Relaxed structures: Ge2ScSbTe5

Films of Ge2ScSbTe5 with (010) faces were cut to different thicknesses. Each has the bulk's composition, and bare surfaces. Indices refer to the conventional cell of the ordered crystal (Cm). The in-plane lattice was held at the bulk's, and all atoms relaxed.

The (010) surface of Ge2ScSbTe5 (Cm), 5.9 Å film, relaxed in PBEsol:
18
Lattice="9.4786 0.0137 0 -0.0731 9.3122 0 0 0 15.9662" pbc="T T F"
Te 2.758 0.862 6.243
Te 8.519 2.808 6.203
Te 0.977 6.547 6.502
Te 6.43 8.212 6.549
Te 4.59 4.849 6.604
Ge 0.1 0.187 6.659
Sb 5.774 1.703 6.687
Ge 2.034 3.657 6.703
Sc 3.603 7.543 7.016
Sc 8.379 2.894 8.95
Ge 4.803 4.85 9.307
Sb 0.998 6.352 9.279
Ge 6.736 8.32 9.263
Te 9.366 0.2 9.362
Te 1.728 3.549 9.417
Te 5.753 1.897 9.464
Te 7.461 5.525 9.723
Te 3.743 7.458 9.764

The (010) surface of Ge2ScSbTe5 (Cm), 8.9 Å film, relaxed in PBEsol:
27
Lattice="9.4786 0.0137 0 -0.0731 9.3122 0 0 0 18.9324" pbc="T T F"
Te 2.79 0.847 6.166
Te 0.872 6.475 6.429
Te 4.64 4.836 6.525
Sb 5.943 1.653 6.581
Te 8.614 2.762 6.562
Te 6.407 8.253 6.589
Ge 0.252 0.155 6.666
Ge 2.116 3.946 6.654
Sc 3.51 7.468 6.68
Te 9.364 0.052 9.466
Te 5.542 1.884 9.466
Sc 8.319 2.825 9.466
Te 1.811 3.548 9.466
Ge 4.671 4.883 9.466
Te 7.416 5.559 9.466
Sb 0.833 6.337 9.466
Te 3.625 7.55 9.466
Ge 6.668 8.352 9.466
Ge 0.252 0.155 12.267
Ge 2.116 3.946 12.278
Sc 3.51 7.468 12.253
Te 6.407 8.253 12.344
Sb 5.943 1.653 12.351
Te 8.614 2.762 12.371
Te 4.64 4.836 12.407
Te 0.872 6.475 12.503
Te 2.79 0.847 12.766

The (010) surface of Ge2ScSbTe5 (Cm), 11.9 Å film, relaxed in PBEsol:
36
Lattice="9.4786 0.0137 0 -0.0731 9.3122 0 0 0 21.8986" pbc="T T F"
Te 2.76 0.889 6.189
Te 0.978 6.547 6.347
Te 8.549 2.831 6.355
Te 4.593 4.864 6.514
Te 6.419 8.241 6.461
Ge 0.12 0.195 6.642
Sb 5.823 1.714 6.626
Ge 2.07 3.696 6.685
Sc 3.595 7.567 6.899
Sc 8.383 2.838 9.174
Ge 4.794 4.821 9.247
Sb 0.908 6.313 9.152
Ge 6.723 8.337 9.236
Te 9.38 0.106 9.367
Te 5.677 1.884 9.423
Te 1.792 3.557 9.421
Te 7.455 5.562 9.636
Te 3.734 7.452 9.651
Te 8.509 2.803 12.247
Te 2.752 0.899 12.263
Te 4.604 4.755 12.532
Te 0.901 6.533 12.475
Te 6.495 8.22 12.477
Ge 0.091 0.158 12.652
Sb 5.684 1.664 12.747
Ge 2.021 3.674 12.663
Sc 3.607 7.487 12.725
Sc 8.371 2.918 15
Ge 6.773 8.359 15.213
Ge 4.822 4.858 15.257
Sb 1.047 6.364 15.272
Te 9.368 0.215 15.384
Te 1.716 3.578 15.438
Te 3.774 7.48 15.543
Te 5.754 1.897 15.552
Te 7.463 5.552 15.71
